Computed properties of OsFeSb3As (Pm)

The starting structure is that of FeSb2 (Pnnm), with 1/4 of the Sb replaced by As and 1/2 of the Fe replaced by Os in one ordered arrangement.

Structure relaxed by PBEsol in the program VASP. Also run on that structure: r2SCAN (VASP) and PBE (GPAW). Relaxed separately: the machine-learned potential SevenNet-l3i5.

Computing times, on virtual CPUs of a shared server
Method | k-points | One run
PBEsol (VASP) | 7×13×6 | 4.1 min on 1 CPU
r2SCAN (VASP) | 7×13×6 | 10 min on 1 CPU
SevenNet-l3i5 | n/a | under 1 s on 1 CPU
One run is the wall time to compute the 6-atom cell from scratch, at fixed geometry with those k-points, plus any analysis of its bands, orbitals and charges, which differs between methods.

The density of states is a broadened average over interpolated bands, and can be 20% or more from the value at the Fermi level itself. The orbitals' densities at the program's own Fermi level add up to more than the PBEsol density of states. Two such values in three are over 10% too low, and some by half. The properties listed below are for a state with no moment on Fe.

The crystal is monoclinic, Pm (No. 6), with a = 5.740 Å, b = 3.119 Å, c = 6.432 Å, β = 91.1°. Its sites are Fe 1a (0.006, 0, 0.012); As 1a (0.181, 0, 0.350); Sb 1a (0.830, 0, 0.643), 1b (0.306, 1/2, 0.863), 1b (0.695, 1/2, 0.139); Os 1b (0.482, 1/2, 0.493).

Property | Method and value
Formation energy (eV/atom) | PBEsol gives −0.094, SevenNet-l3i5 gives −0.079
Volume per atom (Å³) | PBEsol gives 19.19, SevenNet-l3i5 gives 19.61
Bulk modulus (GPa) | SevenNet-l3i5 gives 112
Density of states at E_F (states/eV per atom) | PBEsol gives 0.30, r2SCAN gives 0.10, PBE gives 0.23

It has no band gap in PBEsol, and the states at the Fermi level are mainly Fe d.

At 0 K, SevenNet-l3i5 finds no imaginary vibration in a supercell of 12 atoms.